Relaxed structures: LiHg3

Biaxial strain was applied to LiHg3 in the (0001) plane. Positive strain is tensile. The atoms and the rest of the lattice relaxed, so that the only stress is the imposed one.

LiHg3 (P63/mmc), relaxed in PBEsol:
{"group": "P6_3/mmc", "cell": {"a": 6.243, "c": 4.782}, "sites": [["Hg", "6h", 0.1711, 0.3422, 0.75], ["Li", "2c", "1/3", "2/3", 0.25]]}

LiHg3 (P63/mmc), +1.2% biaxial strain in the (0001) plane, relaxed in PBEsol:
{"group": "P6_3/mmc", "cell": {"a": 6.318, "c": 4.706}, "sites": [["Hg", "6h", 0.1715, 0.3429, 0.75], ["Li", "2c", "1/3", "2/3", 0.25]]}

LiHg3 (P63/mmc), +2.4% biaxial strain in the (0001) plane, relaxed in PBEsol:
{"group": "P6_3/mmc", "cell": {"a": 6.393, "c": 4.644}, "sites": [["Hg", "6h", 0.1717, 0.3433, 0.75], ["Li", "2c", "1/3", "2/3", 0.25]]}

LiHg3 (P63/mmc), +3.6% biaxial strain in the (0001) plane, relaxed in PBEsol:
{"group": "P6_3/mmc", "cell": {"a": 6.467, "c": 4.594}, "sites": [["Hg", "6h", 0.1718, 0.3435, 0.75], ["Li", "2c", "1/3", "2/3", 0.25]]}

LiHg3 (P63/mmc), +3.6% biaxial strain in the (0001) plane, other dimensions held, relaxed in PBEsol:
{"group": "P6_3/mmc", "cell": {"a": 6.467, "c": 4.783}, "sites": [["Hg", "6h", 0.1711, 0.3422, 0.75], ["Li", "2c", "1/3", "2/3", 0.25]]}
